Relaxed structures: ScAlN2

In ScAlN2, every Al atom was replaced by Ga, Y or In. Each began in the structure of ScAlN2, and the atoms and the lattice relaxed within its symmetry.

ScAlN2 (P4/nmm), relaxed in LDA (GPAW):
{"group": "P4/nmm", "origin": 2, "cell": {"a": 3.035, "c": 8.346}, "sites": [["Al", "2c", 0.25, 0.25, 0.6187], ["N", "2c", 0.25, 0.25, 0.3877], ["N", "2c", 0.25, 0.25, 0.8631], ["Sc", "2c", 0.25, 0.25, 0.135]]}

ScGaN2 (P4/nmm), unstable to distortion according to a learned potential, relaxed in r2SCAN (VASP):
{"group": "P4/nmm", "origin": 2, "cell": {"a": 3.142, "c": 8.549}, "sites": [["Ga", "2c", 0.25, 0.25, 0.62], ["N", "2c", 0.25, 0.25, 0.3867], ["N", "2c", 0.25, 0.25, 0.8678], ["Sc", "2c", 0.25, 0.25, 0.1352]]}

ScGaN2 (P4/nmm), unstable to distortion according to a learned potential, relaxed in LDA (GPAW):
{"group": "P4/nmm", "origin": 2, "cell": {"a": 3.086, "c": 8.502}, "sites": [["Ga", "2c", 0.25, 0.25, 0.6217], ["N", "2c", 0.25, 0.25, 0.3843], ["N", "2c", 0.25, 0.25, 0.8713], ["Sc", "2c", 0.25, 0.25, 0.133]]}

ScYN2 (P4/nmm), relaxed in LDA (GPAW):
{"group": "P4/nmm", "origin": 2, "cell": {"a": 3.288, "c": 9.218}, "sites": [["N", "2c", 0.25, 0.25, 0.3636], ["N", "2c", 0.25, 0.25, 0.8852], ["Sc", "2c", 0.25, 0.25, 0.1166], ["Y", "2c", 0.25, 0.25, 0.6337]]}

ScInN2 (P4/nmm), relaxed in LDA (GPAW):
{"group": "P4/nmm", "origin": 2, "cell": {"a": 3.192, "c": 9.036}, "sites": [["In", "2c", 0.25, 0.25, 0.6284], ["N", "2c", 0.25, 0.25, 0.3719], ["N", "2c", 0.25, 0.25, 0.8836], ["Sc", "2c", 0.25, 0.25, 0.122]]}

ScGaN2 (P4/nmm), held on the lattice of ScAlN2, relaxed in r2SCAN (VASP):
{"group": "P4/nmm", "origin": 2, "cell": {"a": 3.081, "c": 8.44}, "sites": [["Ga", "2c", 0.25, 0.25, 0.6208], ["N", "2c", 0.25, 0.25, 0.3863], ["N", "2c", 0.25, 0.25, 0.8687], ["Sc", "2c", 0.25, 0.25, 0.1343]]}

ScGaN2 (P4/nmm), held on the lattice of ScAlN2, relaxed in PBEsol (VASP):
{"group": "P4/nmm", "origin": 2, "cell": {"a": 3.066, "c": 8.423}, "sites": [["Ga", "2c", 0.25, 0.25, 0.6215], ["N", "2c", 0.25, 0.25, 0.386], ["N", "2c", 0.25, 0.25, 0.8701], ["Sc", "2c", 0.25, 0.25, 0.1336]]}

ScGaN2 (P4/nmm), held on the lattice of ScAlN2, relaxed in LDA (GPAW):
{"group": "P4/nmm", "origin": 2, "cell": {"a": 3.035, "c": 8.346}, "sites": [["Ga", "2c", 0.25, 0.25, 0.6228], ["N", "2c", 0.25, 0.25, 0.3839], ["N", "2c", 0.25, 0.25, 0.8721], ["Sc", "2c", 0.25, 0.25, 0.1324]]}
